Relaxed structures: LiMnVO4

The amount of N in LiMnVO4 was varied, by putting it in place of one O atom (4-fold site) in cells of 42, 28 and 14 atoms. In each cell the atoms and the lattice relaxed.

LiMnVO4 (Cmcm), spin-polarized, not the ground state, relaxed in r2SCAN:
{"group": "Cmcm", "cell": {"a": 5.751, "b": 8.622, "c": 6.296}, "sites": [["Li", "4c", 0, 0.1636, 0.75], ["Mn", "4b", 0, 0.5, 0], ["O", "8f", 0, 0.2578, 0.0296], ["O", "8g", 0.2395, 0.0197, 0.25], ["V", "4c", 0, 0.1447, 0.25]]}

N substituting for O (4-fold site) in LiMnVO4 (Cmcm), 4.17% N, spin-polarized, not the ground state, relaxed in r2SCAN:
42
Lattice="2.8112 -4.2705 6.2829 2.8484 4.2921 6.2806 -5.7655 -0.0262 6.3298" pbc="T T T"
V -0.051 -1.242 4.739
O -1.443 -0.179 4.742
O 1.29 -0.144 4.734
Li -0.093 1.4 4.736
O -0.032 -2.218 6.128
Mn -2.903 0.009 6.318
O 2.826 -2.078 6.519
O -0.041 2.223 6.466
O 1.381 0.181 7.82
V -0.016 1.24 7.846
O 1.488 -4.134 7.874
V 2.849 -3.048 7.904
Li 0.012 -1.405 7.864
O -1.381 0.154 7.852
Li 2.862 2.858 7.877
O -4.296 0.148 8
O -0.032 2.213 9.232
O 2.791 -2.061 9.272
O -2.938 -2.001 9.27
Mn -0.062 -4.28 9.439
Mn 2.772 0.017 9.444
Mn -2.855 -0.024 9.498
O -0.069 -2.222 9.597
O -2.9 1.971 9.648
O 2.821 2.082 9.627
Li -2.892 -2.849 11.045
V -0.128 -1.24 10.989
N -1.589 -0.216 10.955
O 4.279 -0.172 10.979
O 1.262 -0.124 11.002
Li -0.06 1.392 10.993
V -2.924 3.002 11.03
O -1.557 4.089 11.023
O -0.119 -2.203 12.409
O -2.92 2.059 12.434
Mn -2.878 -0.03 12.577
Mn 2.768 0.013 12.56
O -0.076 2.212 12.773
Li -0.066 -1.414 14.164
O -1.437 0.185 14.201
O 1.3 0.184 14.171
V -0.071 1.266 14.171

N substituting for O (4-fold site) in LiMnVO4 (Cmcm), 4.17% N, spin-polarized, not the ground state, relaxed in PBEsol:
42
Lattice="2.8156 -4.2257 6.2639 2.8535 4.2504 6.2636 -5.7045 -0.0251 6.2799" pbc="T T T"
V -0.043 -1.239 4.71
O -1.448 -0.184 4.71
O 1.298 -0.139 4.713
Li -0.084 1.402 4.71
O -0.015 -2.228 6.1
Mn -2.862 -0.001 6.287
O -0.007 2.235 6.431
O 2.821 -1.992 6.483
O 1.483 -4.073 7.837
Li 0.046 -1.412 7.831
O -1.342 0.152 7.805
O 1.442 0.184 7.781
V 0.027 1.236 7.808
Li 2.885 2.822 7.838
V 2.854 -2.993 7.865
O -4.241 0.156 7.916
O -2.894 -1.974 9.223
O 2.804 -2 9.241
O 0.002 2.22 9.196
Mn -0.036 -4.234 9.394
Mn 2.797 0.018 9.408
Mn -2.801 -0.02 9.453
O -0.038 -2.226 9.561
O -2.84 1.949 9.586
O 2.837 2.028 9.58
Li -2.826 -2.791 10.985
V -0.084 -1.238 10.961
N -1.549 -0.219 10.953
O 4.26 -0.167 10.952
O 1.311 -0.122 10.958
Li -0.036 1.393 10.954
V -2.868 2.972 10.972
O -1.492 4.056 10.977
O -0.052 -2.226 12.369
O -2.853 1.979 12.364
Mn -2.807 -0.024 12.503
Mn 2.795 0.017 12.512
O -0.031 2.231 12.714
Li 0 -1.414 14.105
O -1.383 0.173 14.135
O 1.374 0.181 14.107
V -0.014 1.254 14.106

N substituting for O (4-fold site) in LiMnVO4 (Cmcm), 6.25% N, spin-polarized, not the ground state, relaxed in r2SCAN:
28
Lattice="-5.7197 -0.032 0 2.8355 -4.2514 6.3001 2.8842 4.2834 6.3001" pbc="T T T"
O -4.267 0.155 1.637
O -1.314 0.153 1.577
Mn -2.841 -0.03 3.197
O -0.039 -2.21 3.316
O -2.836 2.011 3.332
Li -2.863 -2.823 4.725
V -0.094 -1.243 4.725
N -1.573 -0.232 4.725
O 1.265 -0.115 4.725
Li -0.039 1.378 4.725
V -2.845 2.998 4.725
O -0.039 -2.21 6.134
O -2.836 2.011 6.118
Mn -0.007 -4.247 6.308
Mn -2.841 -0.03 6.253
O 2.831 -2.02 6.522
O 0.002 2.221 6.469
O 1.453 0.187 7.813
V 0.042 1.243 7.843
V 2.877 -3.008 7.907
Li 0.055 -1.416 7.866
O -1.314 0.153 7.873
Li 2.939 2.867 7.885
O -0.004 2.231 9.228
O 2.838 -2.03 9.281
Mn 2.877 0.036 9.443
O 1.354 -0.166 11.025
O 4.333 -0.149 11.025

N substituting for O (4-fold site) in LiMnVO4 (Cmcm), 6.25% N, spin-polarized, not the ground state, relaxed in PBEsol:
28
Lattice="-5.6851 -0.0324 0 2.8179 -4.2079 6.2704 2.8673 4.2403 6.2704" pbc="T T T"
O -4.217 0.155 1.621
O -1.312 0.154 1.554
Mn -2.823 -0.027 3.192
O -2.819 1.956 3.314
Li -2.856 -2.773 4.703
V -0.096 -1.244 4.703
N -1.572 -0.234 4.703
O 1.263 -0.115 4.703
Li -0.056 1.374 4.703
V -2.836 2.965 4.703
O -0.032 -2.226 6.111
O -2.819 1.956 6.092
Mn -2.823 -0.027 6.214
Mn -0.011 -4.21 6.282
O -0.001 2.231 6.436
O 2.811 -1.96 6.48
Li 0.067 -1.419 7.833
O 1.468 0.188 7.785
V 0.048 1.241 7.814
Li 2.934 2.821 7.843
V 2.866 -2.967 7.862
O -1.312 0.154 7.852
O 2.817 -1.977 9.24
O -0.007 2.247 9.196
Mn 2.856 0.03 9.394
O 2.835 2.014 9.565
O 1.354 -0.159 10.973
O 4.272 -0.149 10.973

N substituting for O (4-fold site) in LiMnVO4 (Cmcm), 12.5% N, spin-polarized, not the ground state, relaxed in r2SCAN:
14
Lattice="2.7962 -4.1872 0 2.8979 4.2537 0 0 0 6.2974" pbc="T T T"
O 2.809 -1.959 0.196
V 2.876 -2.943 1.574
O 1.519 0.198 1.574
O 4.437 0.216 1.574
Li 2.981 2.833 1.574
O 2.809 -1.959 2.953
Mn 2.875 0.039 3.195
O 2.847 2.026 3.306
Li 2.775 -2.78 4.723
N 4.15 -0.158 4.723
O 1.26 -0.119 4.723
V 2.8 3.008 4.723
O 2.847 2.026 6.14
Mn 2.875 0.039 6.251

N substituting for O (4-fold site) in LiMnVO4 (Cmcm), 12.5% N, spin-polarized, not the ground state, relaxed in PBEsol:
14
Lattice="2.78 -4.1656 0 2.8767 4.2288 0 0 0 6.252" pbc="T T T"
O 2.79 -1.923 0.185
V 2.871 -2.921 1.563
O 1.534 0.193 1.563
O 4.404 0.217 1.563
Li 2.98 2.808 1.563
O 2.79 -1.923 2.941
Mn 2.856 0.035 3.178
O 2.828 1.985 3.28
Li 2.735 -2.76 4.689
N 4.099 -0.16 4.689
O 1.254 -0.116 4.689
V 2.772 2.986 4.689
O 2.828 1.985 6.098
Mn 2.856 0.035 6.2
